Hf2MgB6 (R-3m)

This crystal was built from MgB2 (P6/mmm) by replacing 66.7% of the Mg by Hf in an ordered pattern.

PBEsol: plane-wave DFT (VASP), gave the structure
PET-OMAD-S: machine-learned potential, relaxed for itself

Computing times, on virtual CPUs of a shared server
Method | k-points | One run
PBEsol (VASP) | 7×7×7 | 1.7 min on 1 CPU
PET-OMAD-S | n/a | under 1 s on 1 CPU
One run is the wall time to compute the 9-atom cell from scratch, at fixed geometry with those k-points, plus any analysis of its bands, orbitals and charges, which differs between methods.

The thermal expansion is from quasi-harmonic theory to first order, for the perfect crystal. Against 85 measured crystals, PBEsol's mean coefficient was typically 8% off in insulators and 12% in metals, mostly too low, and one time in ten a quarter off or more. The phonons were computed in supercells, with k-meshes of their own and a smearing of 0.3 eV. The learned potential's expansion is only a rough guide: typically 10% off PBEsol's, and at times a third or more. A metal's electrons add a small part, which the learned potential leaves out. The heat capacity is that of harmonic phonons and any free electrons at the static lattice, with the work of expansion. Against 97 measured crystals, PBEsol's heat capacity was typically 1.5% off, and one time in ten 5% or more.

Property | PBEsol | PET-OMAD-S
Formation energy (eV/atom) | −0.716 | −0.728
Volume per atom (Å³) | 9.69 | 9.67
Mean linear thermal expansion coefficient at 300 K (10⁻⁶/K) | 5.45 | 6.70
Heat capacity at constant pressure at 300 K (J/(K·mol of atoms)) | 16.4 | 16.5

It has no band gap in PBEsol, and the states at the Fermi level are mainly Hf d.

At 0 K, PBEsol finds no imaginary vibration at the zone centre. Its PBEsol energy of mixing from MgB2 and HfB2 in the P6/mmm structure is +61 meV/atom.

The crystal is trigonal (R-3m). Its primitive cell in POSCAR format:
Hf2MgB6
1.0
3.1116 0 3.468
-1.5558 2.6947 3.468
-1.5558 -2.6947 3.468
B Hf Mg
6 2 1
Direct
0.4994 0.1667 0.8339
0.8339 0.4994 0.1667
0.1667 0.8339 0.4994
0.1667 0.4994 0.8339
0.4994 0.8339 0.1667
0.8339 0.1667 0.4994
0.0029 0.0029 0.0029
0.3304 0.3304 0.3304
0.6667 0.6667 0.6667